Crystal record: PdPtSb (F-43m)

PdPtSb was modelled from CuPtSb (F-43m) by replacing Cu by Pd.

The geometry is from r2SCAN (our DFT code, 500 eV cutoff) under symmetry constraints. Values from the hybrid HSE06 (our DFT code) follow a separate relaxation.

Computing times, on virtual CPUs of a shared AMD EPYC server
Method | k-points | One run
r2SCAN (our DFT code) | 10×10×10 | 24 s on 1 CPU
mBEEF (VASP) | 10×10×10 | not given
rSCAN (GPAW) | 10×10×10 | not given
HSE06 (our DFT code) | 8×8×8 | 40 s on 2 CPUs
One run is the wall time to compute the 3-atom cell from scratch, at fixed geometry with those k-points, plus any analysis of its bands, orbitals and charges, which differs between methods.

A machine-learned potential finds that this structure, once disturbed, distorts and gains at least 34 meV per atom. The plasma energy is the unscreened one, from the bands' slopes on the Fermi surface, which was sampled on a fine grid of its own, and not on the k-mesh. It is not the plasmon's energy, which is shifted by transitions between bands. Among metals that have been measured, Drude fits to optical data mostly come within 10% of such values for simple and noble metals. They are up to about 40% lower for transition metals and their compounds, and lower still for strongly correlated ones. Spin-orbit coupling can matter with Pt: in tests on metals with 5d elements, it lowered the plasma energy by 5% typically and 17% at most. The product ρλ of resistivity and mean free path follows from the Fermi surface alone, which was sampled on a fine grid of its own, and not on the k-mesh. It assumes one mean free path λ for all electrons, and gives neither ρ nor λ by itself. The smaller it is, the less resistivity a thin film's or wire's surfaces add. As a guide to real films it is rough: among metals that have been measured, fits to resistivity against thickness match it for some, and are larger for most, at times tenfold. Spin-orbit coupling can matter with Pt: in tests on W and Pt, it raised ρλ by 10 to 25%. HSE06 tends to make a metal's bands too wide and its moments too large, so a GGA is often nearer to measurement.

The crystal is cubic (F-43m). Its primitive cell in POSCAR format:
PdPtSb
1.0
0 3.0976 3.0976
3.0976 0 3.0976
3.0976 3.0976 0
Pd Sb Pt
1 1 1
Direct
0.75 0.75 0.75
0.25 0.25 0.25
0 0 0

Property | r2SCAN | HSE06
Formation energy (eV/atom) | −0.284 | −0.393
Volume per atom (Å³) | 19.82 | 19.61
Drude plasma energy (mean over directions), in eV | 6.65 | n/a
Resistivity times mean free path, ρλ (mean over directions), in 10⁻¹⁶ Ω m² | 8.62 | n/a

It has no band gap in r2SCAN, and the states at the Fermi level are mainly Pd d, Pt d and Sb p. It has none in HSE06 either.

At 0 K, PBEsol in our DFT code finds almost no stiffness against one strain.